Relaxed structures: K2Sn2S5

One point defect at a time was put into K2Sn2S5: S vacancy (site 1 of 3); S vacancy (site 2 of 3); S vacancy (site 3 of 3). The perfect cell has 36 atoms. Its lattice was held, and the atoms relaxed.

K2Sn2S5 (C2/c), relaxed in HSE06:
{"group": "C2/c", "cell": {"a": 11.179, "b": 7.936, "c": 11.612, "beta": 108.32}, "sites": [["K", "8f", 0.2176, 0.1678, 0.8163], ["S", "4e", 0, 0.1905, 0.25], ["S", "8f", 0.015, 0.3667, 0.6145], ["S", "8f", 0.1965, 0.055, 0.5363], ["Sn", "8f", 0.0944, 0.3465, 0.4424]]}

A neutral S vacancy (site 1 of 3) in K2Sn2S5 (C2/c), 36-atom cell, relaxed in HSE06:
{"group": "C2", "cell": {"a": 22.386, "b": 7.936, "c": 11.179, "beta": 99.98}, "sites": [["K", "4c", 0.0353, 0.2841, 0.8289], ["K", "4c", 0.0354, 0.8149, 0.2974], ["K", "4c", 0.2162, 0.4333, 0.9333], ["K", "4c", 0.2231, 0.9888, 0.4314], ["S", "2a", 0, 0.9289, 0], ["S", "4c", 0.0645, 0.976, 0.5855], ["S", "4c", 0.0683, 0.4878, 0.0815], ["S", "4c", 0.1015, 0.1824, 0.3084], ["S", "4c", 0.1102, 0.6737, 0.8063], ["S", "4c", 0.1278, 0.5727, 0.4493], ["S", "4c", 0.1467, 0.0612, 0.9462], ["S", "4c", 0.1757, 0.258, 0.6592], ["S", "4c", 0.1783, 0.7623, 0.1804], ["S", "4c", 0.2477, 0.3227, 0.2639], ["Sn", "4c", 0.0811, 0.2775, 0.5048], ["Sn", "4c", 0.0979, 0.7746, 0.003], ["Sn", "4c", 0.1488, 0.4713, 0.2576], ["Sn", "4c", 0.1543, 0.971, 0.7429]]}

A neutral S vacancy (site 1 of 3) in K2Sn2S5 (C2/c), 36-atom cell, relaxed in PBEsol:
{"group": "C2", "cell": {"a": 22.275, "b": 7.798, "c": 11.042, "beta": 100.25}, "sites": [["K", "4c", 0.0355, 0.0336, 0.3252], ["K", "4c", 0.0359, 0.5608, 0.7962], ["K", "4c", 0.2157, 0.1927, 0.4357], ["K", "4c", 0.2198, 0.7294, 0.9357], ["S", "2b", 0, 0.6913, 0.5], ["S", "4c", 0.0618, 0.729, 0.0841], ["S", "4c", 0.0653, 0.2407, 0.5824], ["S", "4c", 0.1016, 0.9298, 0.8064], ["S", "4c", 0.1074, 0.4198, 0.3012], ["S", "4c", 0.1334, 0.331, 0.9518], ["S", "4c", 0.147, 0.8166, 0.4481], ["S", "4c", 0.1801, 0.0059, 0.1593], ["S", "4c", 0.1826, 0.5094, 0.6762], ["S", "4c", 0.2482, 0.0583, 0.7595], ["Sn", "4c", 0.0832, 0.0348, 0.0061], ["Sn", "4c", 0.0973, 0.5281, 0.502], ["Sn", "4c", 0.1507, 0.2189, 0.756], ["Sn", "4c", 0.1543, 0.7175, 0.2425]]}

A neutral S vacancy (site 1 of 3) in K2Sn2S5 (C2/c), 36-atom cell, relaxed in r2SCAN:
{"group": "C2", "cell": {"a": 22.498, "b": 7.832, "c": 11.124, "beta": 99.71}, "sites": [["K", "4c", 0.0348, 0.0331, 0.3251], ["K", "4c", 0.0359, 0.561, 0.7981], ["K", "4c", 0.216, 0.1944, 0.4347], ["K", "4c", 0.2194, 0.727, 0.9348], ["S", "2b", 0, 0.6868, 0.5], ["S", "4c", 0.0637, 0.7315, 0.0872], ["S", "4c", 0.0669, 0.2396, 0.5837], ["S", "4c", 0.1025, 0.9308, 0.8081], ["S", "4c", 0.1074, 0.4202, 0.3024], ["S", "4c", 0.1346, 0.3312, 0.9496], ["S", "4c", 0.1463, 0.8161, 0.4464], ["S", "4c", 0.1804, 0.004, 0.1581], ["S", "4c", 0.1812, 0.5094, 0.6732], ["S", "4c", 0.2482, 0.0612, 0.7579], ["Sn", "4c", 0.0853, 0.0352, 0.0072], ["Sn", "4c", 0.0972, 0.5271, 0.5017], ["Sn", "4c", 0.1509, 0.2189, 0.7548], ["Sn", "4c", 0.1544, 0.7176, 0.2431]]}

A neutral S vacancy (site 2 of 3) in K2Sn2S5 (C2/c), 36-atom cell, relaxed in HSE06:
35
Lattice="0 7.9358 0 11.1789 0 0.0266 -1.9134 -3.9679 -11.0282" pbc="T T T"
S 0.307 -3.415 -10.59
Sn 2.334 -2.188 -10.458
S 5.775 0.073 -10.396
Sn 7.882 1.174 -10.351
S 9.16 -1.019 -9.711
K 6.39 -2.694 -9.044
K 0.288 1.441 -9.001
S 2.725 -1.337 -8.203
S 8.347 2.41 -8.223
K -0.561 -2.624 -7.509
K 4.896 1.3 -7.54
S 2.048 2.986 -6.955
S 7.798 -1.102 -6.753
Sn 3.136 5.181 -6.185
Sn 8.717 1.206 -6.091
S 5.365 4.336 -6.106
S -0.18 0.422 -5.882
S 3.99 -0.508 -5.121
S 9.54 3.503 -5.093
Sn 0.623 2.716 -4.95
Sn 6.244 -1.345 -4.904
S 1.669 4.941 -4.263
S 7.19 0.974 -4.217
K 4.614 2.783 -3.396
K 9.743 6.58 -3.437
S 6.673 5.33 -2.889
S 0.981 1.523 -2.767
K 3.035 6.818 -2.101
K 8.638 2.617 -2.009
S 0.133 5.045 -1.298
S 5.895 1.123 -0.949
Sn 1.205 2.866 -0.72
S 3.427 3.855 -0.462
Sn 6.494 6.289 -0.438
S 8.827 7.242 -0.328

A neutral S vacancy (site 2 of 3) in K2Sn2S5 (C2/c), 36-atom cell, relaxed in PBEsol:
35
Lattice="0 7.7985 0 11.0418 0 0.0596 -1.923 -3.8992 -10.9704" pbc="T T T"
S 0.296 -3.385 -10.5
Sn 2.342 -2.143 -10.431
S 5.625 0.043 -10.321
Sn 7.739 1.163 -10.272
S 9.016 -1.003 -9.568
K 0.25 1.395 -8.958
K 6.25 -2.65 -8.944
S 2.78 -1.275 -8.183
S 8.204 2.443 -8.156
K -0.544 -2.592 -7.455
K 4.867 1.289 -7.495
S 2.001 2.935 -6.941
S 7.676 -1.079 -6.723
Sn 3.084 5.101 -6.136
Sn 8.579 1.213 -6.03
S 5.318 4.227 -6.025
S -0.18 0.377 -5.865
S 3.885 -0.444 -5.09
S 9.385 3.484 -5.005
Sn 0.605 2.646 -4.899
Sn 6.138 -1.327 -4.835
S 1.64 4.855 -4.173
S 7.078 0.966 -4.114
K 4.437 2.713 -3.4
K 9.58 6.483 -3.381
S 6.497 5.197 -2.794
S 0.958 1.403 -2.739
K 3.06 6.688 -2.072
K 8.563 2.583 -1.954
S 0.122 4.941 -1.336
S 5.827 1.087 -1.094
Sn 1.202 2.772 -0.695
S 3.418 3.83 -0.479
Sn 6.364 6.21 -0.388
S 8.709 7.168 -0.318

A neutral S vacancy (site 2 of 3) in K2Sn2S5 (C2/c), 36-atom cell, relaxed in r2SCAN:
35
Lattice="0 7.8316 0 11.1244 0 0.0098 -1.8874 -3.9158 -11.0895" pbc="T T T"
S 0.345 -3.416 -10.635
Sn 2.373 -2.16 -10.548
S 5.751 0.058 -10.463
Sn 7.859 1.173 -10.43
S 9.139 -1.015 -9.758
K 6.346 -2.668 -9.071
K 0.31 1.39 -9.06
S 2.8 -1.302 -8.293
S 8.32 2.426 -8.287
K -0.54 -2.615 -7.554
K 4.921 1.294 -7.615
S 2.037 2.956 -7.016
S 7.749 -1.083 -6.803
Sn 3.132 5.13 -6.222
Sn 8.675 1.216 -6.14
S 5.364 4.26 -6.118
S -0.163 0.387 -5.934
S 3.952 -0.448 -5.167
S 9.501 3.489 -5.11
Sn 0.638 2.658 -4.969
Sn 6.209 -1.319 -4.918
S 1.697 4.866 -4.258
S 7.167 0.985 -4.229
K 4.499 2.719 -3.456
K 9.695 6.513 -3.472
S 6.563 5.259 -2.863
S 0.974 1.436 -2.78
K 3.093 6.708 -2.113
K 8.621 2.589 -2.012
S 0.112 4.956 -1.331
S 5.848 1.113 -1.066
Sn 1.196 2.781 -0.716
S 3.413 3.82 -0.493
Sn 6.444 6.247 -0.422
S 8.793 7.197 -0.358

A neutral S vacancy (site 3 of 3) in K2Sn2S5 (C2/c), 36-atom cell, relaxed in HSE06:
35
Lattice="0 7.9358 0 11.1789 0 0.0266 -1.9134 -3.9679 -11.0282" pbc="T T T"
S 5.861 0.385 -10.625
Sn 2.042 -3.138 -10.291
Sn 8.023 1.324 -10.337
S 9.253 -0.97 -9.947
S 3.431 2.654 -9.709
K 5.892 -2.536 -9.031
K 0.871 0.907 -8.836
S 2.791 -1.619 -8.286
S 8.413 2.484 -8.204
K -0.734 -2.682 -7.571
K 5.032 1.305 -7.491
S 7.677 -1.046 -6.815
S 2.081 2.91 -6.759
Sn 8.717 1.198 -6.106
Sn 3.087 5.219 -6.142
S 5.349 4.401 -5.898
S -0.219 0.412 -5.815
S 3.934 -0.434 -5.078
S 9.471 3.525 -5.073
Sn 6.175 -1.271 -4.881
Sn 0.564 2.779 -4.883
S 1.544 5.071 -4.259
S 7.198 0.999 -4.224
K 4.438 2.595 -3.462
K 9.722 6.555 -3.508
S 6.596 5.451 -2.75
S 0.834 1.68 -2.672
K 3.259 6.608 -2.064
K 8.648 2.501 -1.948
S 0.284 5.52 -1.242
S 5.695 0.952 -1.112
Sn 1.304 3.34 -0.94
S 3.579 3.647 -0.598
Sn 6.807 6.706 -0.596
S 9.036 7.56 -0.282

A neutral S vacancy (site 3 of 3) in K2Sn2S5 (C2/c), 36-atom cell, relaxed in PBEsol:
35
Lattice="0 7.7985 0 11.0418 0 0.0596 -1.923 -3.8992 -10.9704" pbc="T T T"
S 5.718 0.345 -10.511
Sn 7.896 1.297 -10.251
Sn 1.945 -2.984 -10.249
S 9.111 -1.004 -9.815
S 3.341 2.662 -9.58
K 5.76 -2.534 -8.978
K 0.727 0.972 -8.822
S 2.715 -1.48 -8.25
S 8.321 2.504 -8.14
K -0.688 -2.618 -7.482
K 4.941 1.257 -7.444
S 7.556 -1.026 -6.812
S 2.018 2.878 -6.786
Sn 3.024 5.159 -6.121
Sn 8.593 1.187 -6.047
S 5.286 4.288 -5.897
S -0.199 0.355 -5.791
S 3.844 -0.393 -5.022
S 9.328 3.486 -4.978
Sn 6.087 -1.275 -4.833
Sn 0.563 2.695 -4.84
S 1.546 4.959 -4.163
S 7.105 0.968 -4.121
K 4.349 2.583 -3.447
K 9.564 6.451 -3.447
S 6.485 5.269 -2.71
S 0.865 1.53 -2.644
K 3.218 6.527 -2.019
K 8.573 2.481 -1.902
S 0.273 5.372 -1.296
S 5.616 0.958 -1.141
Sn 1.318 3.209 -0.914
Sn 6.701 6.566 -0.565
S 3.599 3.603 -0.55
S 8.946 7.445 -0.294

A neutral S vacancy (site 3 of 3) in K2Sn2S5 (C2/c), 36-atom cell, relaxed in r2SCAN:
35
Lattice="0 7.8316 0 11.1244 0 0.0098 -1.8874 -3.9158 -11.0895" pbc="T T T"
S 5.827 0.347 -10.666
Sn 2.025 -3.053 -10.364
Sn 7.998 1.306 -10.412
S 9.232 -1.006 -10.01
S 3.44 2.651 -9.735
K 5.864 -2.548 -9.095
K 0.795 0.97 -8.925
S 2.769 -1.537 -8.342
S 8.425 2.484 -8.28
K -0.665 -2.619 -7.578
K 5.017 1.26 -7.544
S 7.632 -1.028 -6.895
S 2.068 2.869 -6.826
Sn 8.683 1.195 -6.157
Sn 3.078 5.167 -6.196
S 5.344 4.31 -5.971
S -0.193 0.367 -5.863
S 3.915 -0.404 -5.105
S 9.439 3.497 -5.096
Sn 6.158 -1.277 -4.918
Sn 0.589 2.709 -4.904
S 1.579 4.985 -4.258
S 7.189 0.978 -4.235
K 4.406 2.597 -3.491
K 9.672 6.489 -3.531
S 6.553 5.323 -2.773
S 0.871 1.58 -2.682
K 3.213 6.581 -2.081
K 8.634 2.497 -1.969
S 0.269 5.414 -1.273
S 5.646 0.949 -1.15
Sn 1.319 3.248 -0.933
S 3.591 3.638 -0.588
Sn 6.753 6.594 -0.606
S 8.991 7.475 -0.325
